Relaxed structures: CdHgZn4Te6

In CdHgZn4Te6, every Te atom was replaced by O, S or Se. Each began in the structure of CdHgZn4Te6, and the atoms and the lattice relaxed within its symmetry.

CdHgZn4Te6 (P3m1), relaxed in PBEsol (VASP):
{"group": "P3m1", "cell": {"a": 4.378, "c": 21.746}, "sites": [["Cd", "1a", 0, 0, 0.8421], ["Hg", "1c", "2/3", "1/3", 0.6629], ["Te", "1a", 0, 0, 0.2912], ["Te", "1a", 0, 0, 0.6107], ["Te", "1a", 0, 0, 0.9709], ["Te", "1c", "2/3", "1/3", 0.131], ["Te", "1c", "2/3", "1/3", 0.4514], ["Te", "1c", "2/3", "1/3", 0.7908], ["Zn", "1a", 0, 0, 0.1698], ["Zn", "1a", 0, 0, 0.4897], ["Zn", "1c", "2/3", "1/3", 0.0095], ["Zn", "1c", "2/3", "1/3", 0.33]]}
